Relaxed structures: C16H4Cl4N4

In C16H4Cl4N4 at 1.5 GPa, every N atom was replaced by P or As. Each began in the structure of C16H4Cl4N4, and the atoms and the lattice relaxed at 1.5 GPa within its symmetry.

C16H4Cl4N4 (P-1), at 1.5 GPa, relaxed in rVV10 (our DFT code):
{"group": "P-1", "cell": {"a": 5.607, "b": 6.126, "c": 9.822, "alpha": 80.25, "beta": 76.51, "gamma": 81.11}, "sites": [["C", "2i", 0.2426, 0.9691, 0.3359], ["C", "2i", 0.2811, 0.9627, 0.8222], ["C", "2i", 0.3567, 0.8413, 0.2303], ["C", "2i", 0.3638, 0.1324, 0.3673], ["C", "2i", 0.3735, 0.3942, 0.4972], ["C", "2i", 0.3808, 0.5689, 0.5848], ["C", "2i", 0.3917, 0.831, 0.7144], ["C", "2i", 0.4027, 0.1262, 0.8489], ["Cl", "2i", 0.1977, 0.6413, 0.1978], ["Cl", "2i", 0.2631, 0.2928, 0.9782], ["H", "2i", 0.0599, 0.9372, 0.397], ["H", "2i", 0.0979, 0.9328, 0.8832], ["N", "2i", 0.2415, 0.2494, 0.4783], ["N", "2i", 0.2574, 0.6741, 0.6893]]}

C16H4Cl4N4 (P-1), at 1.5 GPa, relaxed in r2SCAN+D3(BJ) (VASP):
{"group": "P-1", "cell": {"a": 5.594, "b": 6.133, "c": 9.728, "alpha": 80.36, "beta": 76.69, "gamma": 80.95}, "sites": [["C", "2i", 0.2437, 0.9703, 0.3366], ["C", "2i", 0.281, 0.9647, 0.8211], ["C", "2i", 0.3576, 0.8417, 0.2311], ["C", "2i", 0.3644, 0.1328, 0.3679], ["C", "2i", 0.3736, 0.3948, 0.4973], ["C", "2i", 0.3808, 0.5701, 0.5847], ["C", "2i", 0.3917, 0.8324, 0.7136], ["C", "2i", 0.402, 0.1272, 0.848], ["Cl", "2i", 0.2016, 0.6445, 0.1981], ["Cl", "2i", 0.2644, 0.292, 0.9767], ["H", "2i", 0.0611, 0.9401, 0.3972], ["H", "2i", 0.0983, 0.9363, 0.8818], ["N", "2i", 0.2422, 0.251, 0.4784], ["N", "2i", 0.2581, 0.6765, 0.6887]]}

C16H4Cl4P4 (P-1), at 1.5 GPa, relaxed in rVV10 (our DFT code) (doubtful: the k-mesh, or the interpolation on it, may be too coarse):
{"group": "P-1", "cell": {"a": 5.244, "b": 7.829, "c": 9.165, "alpha": 90.68, "beta": 90.27, "gamma": 92.68}, "sites": [["C", "2i", 0.2557, 0.023, 0.1674], ["C", "2i", 0.3005, 0.0613, 0.6921], ["C", "2i", 0.3618, 0.1378, 0.273], ["C", "2i", 0.3678, 0.87, 0.1318], ["C", "2i", 0.3737, 0.4361, 0.4291], ["C", "2i", 0.3827, 0.6007, 0.5115], ["C", "2i", 0.4045, 0.9038, 0.6587], ["C", "2i", 0.4121, 0.1752, 0.7937], ["Cl", "2i", 0.239, 0.7381, 0.9946], ["Cl", "2i", 0.2763, 0.3692, 0.8251], ["H", "2i", 0.0828, 0.0553, 0.1098], ["H", "2i", 0.1272, 0.0978, 0.6366], ["P", "2i", 0.1798, 0.3303, 0.3], ["P", "2i", 0.2033, 0.7788, 0.53]]}

C16H4Cl4P4 (P-1), at 1.5 GPa, relaxed in r2SCAN+D3(BJ) (VASP) (doubtful: the k-mesh, or the interpolation on it, may be too coarse):
{"group": "P-1", "cell": {"a": 5.118, "b": 7.897, "c": 9.196, "alpha": 87.84, "beta": 89.34, "gamma": 86.94}, "sites": [["C", "2i", 0.2531, 0.9783, 0.1693], ["C", "2i", 0.3036, 0.9387, 0.689], ["C", "2i", 0.3577, 0.8641, 0.2764], ["C", "2i", 0.3665, 0.1301, 0.1325], ["C", "2i", 0.3698, 0.5665, 0.4317], ["C", "2i", 0.3813, 0.3998, 0.512], ["C", "2i", 0.4064, 0.0959, 0.6561], ["C", "2i", 0.4152, 0.8246, 0.7913], ["Cl", "2i", 0.2424, 0.2591, 0.9938], ["Cl", "2i", 0.2843, 0.6321, 0.8215], ["H", "2i", 0.0803, 0.9466, 0.1114], ["H", "2i", 0.1307, 0.9027, 0.6331], ["P", "2i", 0.1735, 0.6758, 0.306], ["P", "2i", 0.2023, 0.2234, 0.5312]]}

C16H4Cl4As4 (P-1), at 1.5 GPa, relaxed in rVV10 (our DFT code) (doubtful: the k-mesh, or the interpolation on it, may be too coarse):
{"group": "P-1", "cell": {"a": 5.498, "b": 7.539, "c": 9.503, "alpha": 86.08, "beta": 88.35, "gamma": 85.97}, "sites": [["As", "2i", 0.1818, 0.6559, 0.7138], ["As", "2i", 0.2002, 0.2063, 0.4701], ["C", "2i", 0.2579, 0.9796, 0.8366], ["C", "2i", 0.3081, 0.9289, 0.2943], ["C", "2i", 0.3638, 0.1326, 0.8722], ["C", "2i", 0.3663, 0.8689, 0.7355], ["C", "2i", 0.3821, 0.5579, 0.5725], ["C", "2i", 0.3871, 0.3999, 0.4865], ["C", "2i", 0.4098, 0.0849, 0.3298], ["C", "2i", 0.4182, 0.8199, 0.1954], ["Cl", "2i", 0.2336, 0.26, 0.0034], ["Cl", "2i", 0.2812, 0.6303, 0.1556], ["H", "2i", 0.089, 0.9445, 0.8908], ["H", "2i", 0.1377, 0.8901, 0.3448]]}

C16H4Cl4As4 (P-1), at 1.5 GPa, relaxed in r2SCAN+D3(BJ) (VASP) (doubtful: it relaxed to a cell whose proportions differ from the given one's by over 8%):
{"group": "P-1", "cell": {"a": 5.334, "b": 7.911, "c": 9.227, "alpha": 89.9, "beta": 89.32, "gamma": 87.21}, "sites": [["As", "2i", 0.1766, 0.665, 0.2906], ["As", "2i", 0.2004, 0.2108, 0.5285], ["C", "2i", 0.2572, 0.9804, 0.164], ["C", "2i", 0.3104, 0.9321, 0.7013], ["C", "2i", 0.3636, 0.1317, 0.1279], ["C", "2i", 0.3637, 0.8697, 0.2672], ["C", "2i", 0.3771, 0.5623, 0.4308], ["C", "2i", 0.3884, 0.3991, 0.5117], ["C", "2i", 0.411, 0.0869, 0.6668], ["C", "2i", 0.4207, 0.8219, 0.8013], ["Cl", "2i", 0.2344, 0.2589, 0.9957], ["Cl", "2i", 0.2923, 0.6321, 0.8356], ["H", "2i", 0.0884, 0.9472, 0.1086], ["H", "2i", 0.1414, 0.8944, 0.6485]]}
